Relaxed structures: Al3PAs2

In Al3PAs2, one Al atom in 15 (next to 2 As and 2 P) was replaced by Ti or Ge. All runs used one cell of 30 atoms, in which the atoms and the lattice relaxed.

Ti substituting for Al (next to 2 As and 2 P) in Al3PAs2 (Imm2), 1 in 15, spin-polarized, relaxed in r2SCAN (VASP):
30
Lattice="-5.9851 5.9714 -2.7969 -5.9851 -5.9714 -2.7969 -7.9805 0 5.5946" pbc="T T T"
Ti -11.97 0 -5.48
P -9.878 0 -4.185
Al -9.957 -1.949 -2.825
Al -9.957 1.949 -2.825
As -11.963 -1.973 -1.411
As -7.971 -1.984 -1.393
As -3.994 -1.979 -1.397
As -11.963 1.973 -1.411
As -7.971 1.984 -1.393
As -3.994 1.979 -1.397
Al -11.975 -4.022 -0.041
Al -7.99 -4.023 -0.021
Al -11.975 4.022 -0.041
Al -7.99 4.023 -0.021
Al -15.909 0 0.051
Al -11.952 0 0.055
Al -7.997 0 0.057
Al -4.044 0 0.061
As -13.968 -3.957 1.392
As -9.986 -3.984 1.398
P -13.933 0 1.386
P -9.975 0 1.396
P -6.022 0 1.396
P -2.089 0 1.415
As -13.968 3.957 1.392
As -9.986 3.984 1.398
Al -13.962 -1.927 2.761
Al -9.983 -1.941 2.767
Al -13.962 1.927 2.761
Al -9.983 1.941 2.767

Ti substituting for Al (next to 2 As and 2 P) in Al3PAs2 (Imm2), 1 in 15, spin-polarized, relaxed in PBEsol (GPAW):
30
Lattice="-5.9818 5.9666 -2.8021 -5.9818 -5.9666 -2.8021 -7.9765 0 5.606" pbc="T T T"
Ti -11.961 0 -5.492
P -9.901 0 -4.201
Al -9.956 -1.944 -2.83
Al -9.956 1.944 -2.83
As -11.958 -1.972 -1.408
As -7.968 -1.984 -1.396
As -3.991 -1.978 -1.399
As -11.958 1.972 -1.408
As -7.968 1.984 -1.396
As -3.991 1.978 -1.399
Al -11.966 -4.023 -0.042
Al -7.984 -4.025 -0.023
Al -11.966 4.023 -0.042
Al -7.984 4.025 -0.023
Al -15.91 0 0.057
Al -11.95 0 0.06
Al -7.989 0 0.056
Al -4.031 0 0.063
As -13.96 -3.984 1.402
As -9.979 -3.981 1.404
P -13.932 0 1.392
P -9.969 0 1.395
P -6.012 0 1.394
P -2.059 0 1.406
As -13.96 3.984 1.402
As -9.979 3.981 1.404
Al -13.956 -1.933 2.768
Al -9.978 -1.935 2.771
Al -13.956 1.933 2.768
Al -9.978 1.935 2.771

Ge substituting for Al (next to 2 As and 2 P) in Al3PAs2 (Imm2), 1 in 15, relaxed in r2SCAN (VASP):
30
Lattice="-5.973 5.9553 -2.8021 -5.973 -5.9553 -2.8021 -7.9662 0 5.6089" pbc="T T T"
Ge -11.949 0 -5.544
P -9.888 0 -4.184
Al -9.946 -1.94 -2.828
Al -9.946 1.94 -2.828
As -11.939 -1.971 -1.402
As -7.963 -1.979 -1.395
As -3.986 -1.974 -1.395
As -11.939 1.971 -1.402
As -7.963 1.979 -1.395
As -3.986 1.974 -1.395
Al -11.935 -4.02 -0.04
Al -7.968 -4.012 -0.015
Al -11.935 4.02 -0.04
Al -7.968 4.012 -0.015
Al -15.907 0 0.061
Al -11.938 0 0.063
Al -7.976 0 0.06
Al -4.007 0 0.066
As -9.959 -3.977 1.409
As -13.938 -3.927 1.37
P -13.923 0 1.395
P -9.957 0 1.399
P -5.993 0 1.393
P -2.059 0 1.435
As -13.938 3.927 1.37
As -9.959 3.977 1.409
Al -13.941 -1.922 2.786
Al -9.974 -1.933 2.772
Al -13.941 1.922 2.786
Al -9.974 1.933 2.772

Ge substituting for Al (next to 2 As and 2 P) in Al3PAs2 (Imm2), 1 in 15, relaxed in PBEsol (GPAW):
30
Lattice="-5.9657 5.9592 -2.8058 -5.9657 -5.9592 -2.8058 -7.9529 0 5.6087" pbc="T T T"
Ge -11.934 0 -5.565
P -9.921 0 -4.206
Al -9.949 -1.941 -2.834
Al -9.949 1.941 -2.834
As -11.931 -1.976 -1.394
As -7.96 -1.972 -1.404
As -3.979 -1.976 -1.396
As -11.931 1.976 -1.394
As -7.96 1.972 -1.404
As -3.979 1.976 -1.396
Al -11.911 -4.031 -0.04
Al -7.945 -4.011 -0.027
Al -11.911 4.031 -0.04
Al -7.945 4.011 -0.027
Al -15.896 0 0.055
Al -11.928 0 0.067
Al -7.959 0 0.061
Al -3.987 0 0.062
As -9.933 -3.983 1.407
As -13.918 -3.94 1.381
P -13.916 0 1.39
P -9.942 0 1.393
P -5.972 0 1.39
P -2.013 0 1.416
As -13.918 3.94 1.381
As -9.933 3.983 1.407
Al -13.921 -1.917 2.787
Al -9.958 -1.93 2.765
Al -13.921 1.917 2.787
Al -9.958 1.93 2.765
